Relaxed structures: Mo3Ir

In Mo3Ir, one Mo atom in 24 was replaced by Zn, Ga or Pd. All runs used one cell of 32 atoms, in which the atoms and the lattice relaxed.

Mo3Ir (Pm-3n), relaxed in optPBE-vdW (VASP):
{"group": "Pm-3n", "cell": {"a": 5.006}, "sites": [["Ir", "2a", 0, 0, 0], ["Mo", "6d", 0, 0.25, 0.5]]}

Zn substituting for Mo in Mo3Ir (Pm-3n), 1 in 24, relaxed in r2SCAN (our DFT code):
{"group": "I-4m2", "cell": {"a": 9.916, "c": 9.948}, "sites": [["Ir", "8i", 0, 0.2396, 0.3757], ["Ir", "8i", 0, 0.2463, 0.868], ["Mo", "2a", 0, 0, 0], ["Mo", "2b", 0, 0, 0.5], ["Mo", "2c", 0, 0.5, 0.25], ["Mo", "4e", 0, 0, 0.2491], ["Mo", "4f", 0, 0.5, 0.0065], ["Mo", "16j", 0.1242, 0.2555, 0.1237], ["Mo", "16j", 0.1245, 0.2564, 0.6257], ["Zn", "2d", 0, 0.5, 0.75]]}

Zn substituting for Mo in Mo3Ir (Pm-3n), 1 in 24, relaxed in PBEsol (our DFT code):
{"group": "I-4m2", "cell": {"a": 9.863, "c": 9.89}, "sites": [["Ir", "8i", 0, 0.2426, 0.3758], ["Ir", "8i", 0, 0.2481, 0.869], ["Mo", "2a", 0, 0, 0], ["Mo", "2b", 0, 0, 0.5], ["Mo", "2c", 0, 0.5, 0.25], ["Mo", "4e", 0, 0, 0.2491], ["Mo", "4f", 0, 0.5, 0.0057], ["Mo", "16j", 0.1244, 0.254, 0.1236], ["Mo", "16j", 0.1247, 0.2544, 0.6262], ["Zn", "2d", 0, 0.5, 0.75]]}

Zn substituting for Mo in Mo3Ir (Pm-3n), 1 in 24, relaxed in optPBE-vdW (VASP):
{"group": "I-4m2", "cell": {"a": 9.997, "c": 10.026}, "sites": [["Ir", "8i", 0, 0.2401, 0.3757], ["Ir", "8i", 0, 0.2462, 0.8685], ["Mo", "2a", 0, 0, 0], ["Mo", "2b", 0, 0, 0.5], ["Mo", "2c", 0, 0.5, 0.25], ["Mo", "4e", 0, 0, 0.2491], ["Mo", "4f", 0, 0.5, 0.0061], ["Mo", "16j", 0.1243, 0.2556, 0.1236], ["Mo", "16j", 0.1246, 0.2559, 0.6257], ["Zn", "2d", 0, 0.5, 0.75]]}

Zn substituting for Mo in Mo3Ir (Pm-3n), 1 in 24, relaxed in HSE06 (our DFT code):
{"group": "I-4m2", "cell": {"a": 9.878, "c": 9.89}, "sites": [["Ir", "8i", 0, 0.2354, 0.3762], ["Ir", "8i", 0, 0.2429, 0.8673], ["Mo", "2a", 0, 0, 0], ["Mo", "2b", 0, 0, 0.5], ["Mo", "2c", 0, 0.5, 0.25], ["Mo", "4e", 0, 0, 0.2493], ["Mo", "4f", 0, 0.5, 0.0086], ["Mo", "16j", 0.1244, 0.2582, 0.124], ["Mo", "16j", 0.1244, 0.2587, 0.625], ["Zn", "2d", 0, 0.5, 0.75]]}

Ga substituting for Mo in Mo3Ir (Pm-3n), 1 in 24, relaxed in r2SCAN (our DFT code):
{"group": "I-4m2", "cell": {"a": 9.921, "c": 9.95}, "sites": [["Ga", "2d", 0, 0.5, 0.75], ["Ir", "8i", 0, 0.2413, 0.3754], ["Ir", "8i", 0, 0.247, 0.8677], ["Mo", "2a", 0, 0, 0], ["Mo", "2b", 0, 0, 0.5], ["Mo", "2c", 0, 0.5, 0.25], ["Mo", "4e", 0, 0, 0.2492], ["Mo", "4f", 0, 0.5, 0.006], ["Mo", "16j", 0.1241, 0.2549, 0.1232], ["Mo", "16j", 0.1249, 0.2545, 0.6255]]}

Ga substituting for Mo in Mo3Ir (Pm-3n), 1 in 24, relaxed in PBEsol (our DFT code):
{"group": "I-4m2", "cell": {"a": 9.868, "c": 9.891}, "sites": [["Ga", "2d", 0, 0.5, 0.75], ["Ir", "8i", 0, 0.2446, 0.3756], ["Ir", "8i", 0, 0.249, 0.8687], ["Mo", "2a", 0, 0, 0], ["Mo", "2b", 0, 0, 0.5], ["Mo", "2c", 0, 0.5, 0.25], ["Mo", "4e", 0, 0, 0.2492], ["Mo", "4f", 0, 0.5, 0.0052], ["Mo", "16j", 0.1242, 0.2532, 0.1231], ["Mo", "16j", 0.1252, 0.2522, 0.626]]}

Ga substituting for Mo in Mo3Ir (Pm-3n), 1 in 24, relaxed in optPBE-vdW (VASP):
{"group": "I-4m2", "cell": {"a": 10.002, "c": 10.025}, "sites": [["Ga", "2d", 0, 0.5, 0.75], ["Ir", "8i", 0, 0.2419, 0.3754], ["Ir", "8i", 0, 0.247, 0.8682], ["Mo", "2a", 0, 0, 0], ["Mo", "2b", 0, 0, 0.5], ["Mo", "2c", 0, 0.5, 0.25], ["Mo", "4e", 0, 0, 0.2492], ["Mo", "4f", 0, 0.5, 0.0053], ["Mo", "16j", 0.1241, 0.255, 0.123], ["Mo", "16j", 0.1251, 0.2539, 0.6256]]}

Ga substituting for Mo in Mo3Ir (Pm-3n), 1 in 24, relaxed in HSE06 (our DFT code):
{"group": "I-4m2", "cell": {"a": 9.879, "c": 9.896}, "sites": [["Ga", "2d", 0, 0.5, 0.75], ["Ir", "8i", 0, 0.236, 0.3762], ["Ir", "8i", 0, 0.243, 0.8673], ["Mo", "2a", 0, 0, 0], ["Mo", "2b", 0, 0, 0.5], ["Mo", "2c", 0, 0.5, 0.25], ["Mo", "4e", 0, 0, 0.2494], ["Mo", "4f", 0, 0.5, 0.0077], ["Mo", "16j", 0.1243, 0.2581, 0.1236], ["Mo", "16j", 0.1247, 0.2574, 0.6248]]}

Pd substituting for Mo in Mo3Ir (Pm-3n), 1 in 24, relaxed in r2SCAN (our DFT code):
{"group": "I-4m2", "cell": {"a": 9.931, "c": 9.944}, "sites": [["Ir", "8i", 0, 0.2375, 0.3749], ["Ir", "8i", 0, 0.2418, 0.8713], ["Mo", "2a", 0, 0, 0], ["Mo", "2b", 0, 0, 0.5], ["Mo", "2c", 0, 0.5, 0.25], ["Mo", "4e", 0, 0, 0.2492], ["Mo", "4f", 0, 0.5, 0.0077], ["Mo", "16j", 0.1246, 0.259, 0.6254], ["Mo", "16j", 0.1252, 0.2573, 0.1253], ["Pd", "2d", 0, 0.5, 0.75]]}

Pd substituting for Mo in Mo3Ir (Pm-3n), 1 in 24, relaxed in PBEsol (our DFT code):
{"group": "I-4m2", "cell": {"a": 9.872, "c": 9.894}, "sites": [["Ir", "8i", 0, 0.2396, 0.3749], ["Ir", "8i", 0, 0.2438, 0.8719], ["Mo", "2a", 0, 0, 0], ["Mo", "2b", 0, 0, 0.5], ["Mo", "2c", 0, 0.5, 0.25], ["Mo", "4e", 0, 0, 0.2491], ["Mo", "4f", 0, 0.5, 0.0071], ["Mo", "16j", 0.1246, 0.2576, 0.6257], ["Mo", "16j", 0.1252, 0.2559, 0.1253], ["Pd", "2d", 0, 0.5, 0.75]]}

Pd substituting for Mo in Mo3Ir (Pm-3n), 1 in 24, relaxed in optPBE-vdW (VASP):
{"group": "I-4m2", "cell": {"a": 10.01, "c": 10.025}, "sites": [["Ir", "8i", 0, 0.2377, 0.375], ["Ir", "8i", 0, 0.2415, 0.8716], ["Mo", "2a", 0, 0, 0], ["Mo", "2b", 0, 0, 0.5], ["Mo", "2c", 0, 0.5, 0.25], ["Mo", "4e", 0, 0, 0.2491], ["Mo", "4f", 0, 0.5, 0.0073], ["Mo", "16j", 0.1247, 0.2589, 0.6254], ["Mo", "16j", 0.1251, 0.2576, 0.1252], ["Pd", "2d", 0, 0.5, 0.75]]}

Pd substituting for Mo in Mo3Ir (Pm-3n), 1 in 24, relaxed in r2SCAN+SOC (our DFT code):
{"group": "I-4m2", "cell": {"a": 9.93, "c": 9.945}, "sites": [["Ir", "8i", 0, 0.2386, 0.3748], ["Ir", "8i", 0, 0.2426, 0.8713], ["Mo", "2a", 0, 0, 0], ["Mo", "2b", 0, 0, 0.5], ["Mo", "2c", 0, 0.5, 0.25], ["Mo", "4e", 0, 0, 0.2493], ["Mo", "4f", 0, 0.5, 0.0076], ["Mo", "16j", 0.1246, 0.2582, 0.6255], ["Mo", "16j", 0.1251, 0.2567, 0.1252], ["Pd", "2d", 0, 0.5, 0.75]]}

Pd substituting for Mo in Mo3Ir (Pm-3n), 1 in 24, relaxed in HSE06 (our DFT code):
{"group": "I-4m2", "cell": {"a": 9.892, "c": 9.879}, "sites": [["Ir", "8i", 0, 0.2348, 0.3751], ["Ir", "8i", 0, 0.2393, 0.8704], ["Mo", "2a", 0, 0, 0], ["Mo", "2b", 0, 0, 0.5], ["Mo", "2c", 0, 0.5, 0.25], ["Mo", "4e", 0, 0, 0.2494], ["Mo", "4f", 0, 0.5, 0.009], ["Mo", "16j", 0.1248, 0.2607, 0.6249], ["Mo", "16j", 0.1256, 0.2593, 0.1256], ["Pd", "2d", 0, 0.5, 0.75]]}
